DyMn4Cu3O12 (Im-3)

The starting structure is Materials Project mp-554375.

VASP relaxed the atoms and the lattice in PBE+U, with PBE PAW potentials (O, Mn_pv, Cu, Dy_3), a 520 eV cutoff, Gaussian smearing of 0.05 eV, U = 3.9 eV on Mn d and 4×4×4 k-points along the computed cell's own vectors. r2SCAN was run once at that geometry, with no U, from the same starting spins. The spins are collinear and spin–orbit coupling is left out, so no moment has an orbital part. An atom's moment is the part within a sphere round it, so the atoms' moments needn't add up to the cell's. In a test, such moments on V to Ni lay typically 0.2 to 0.4 μB from measured ordered moments. In a test, a search of spin orders like the one below ended with antiparallel spins for three in four known antiferromagnets, and with parallel ones for seven in eight ferromagnets.

Computing times, on virtual CPUs of a shared server
Method | k-points | Work | Runs | Total CPU time
PBE+U (VASP) | 4×4×4 | 1 cell of 20 atoms, relaxed | 5 | 1.8 h
r2SCAN (VASP) | 4×4×4 | 1 cell of 20 atoms, fixed geometry | 1 | 20 min
A total includes any relaxation, mostly from another method's geometry, and further runs for band edges, spin states, other properties or references, whose cells and meshes can differ.

The 4f electrons of Dy are frozen in the core, as in Dy³⁺, so no computed moment includes theirs. By Hund's rules the free ion has 10 μB, from spin and orbit together, and a crystal's field can lower that. In a metal, r2SCAN tends to overstate moments. The PBE+U formation energy is against the pure elements, each relaxed by the same method but with no U on Mn. It includes the fitted corrections of Wang et al. (2021) that the Materials Project uses: −0.687 eV for each O and −1.668 eV for each Mn. In a test on known compounds, such values lay typically 0.05 eV per atom from measured enthalpies, and over 0.18 in one case of ten. It doesn't show whether the crystal is stable against other compounds.

Property | Method and value
Net spin moment of the 20-atom cell, without the 4f electrons of Dy | PBE+U gives 15.94 μB, r2SCAN gives 16.00 μB
Formation energy | PBE+U gives −1.847 eV/atom
Volume | PBE+U gives 10.19 Å³ per atom

In PBE+U the state given has parallel spins, and no gap or one of under 0.1 eV. Its spins started with sizes of 5 μB on Mn and 1 μB on Cu. The crystal was first relaxed from a start with parallel spins, and two other patterns of signs were then tried at that geometry. The first state is the one given. The nearest other had antiparallel spins that don't cancel, with a net moment of 5.25 μB for this cell, and lay 92 meV per atom of Mn above it. An order that wasn't tried may lie lower. The relaxation kept the symmetry of the atoms and their starting spins. Any distortions of under 0.02 Å were then averaged out.

The crystal is cubic, Im-3 (No. 204), with a = 7.415 Å. These and the sites are of the conventional cell, and the computed one has 20 atoms.

Element | Site | Position | Spin moment in PBE+U, without the 4f electrons of Dy (μB) | Spin moment in r2SCAN, without the 4f electrons of Dy (μB)
O | 24g | 0, 0.1695, 0.3023 | −0.03 | 0.04
Mn | 8c | 1/4, 1/4, 1/4 | 3.74 | 3.34
Cu | 6b | 0, 0, 1/2 | 0.32 | 0.56
Dy | 2a | 0, 0, 0 | 0.01 | 0.00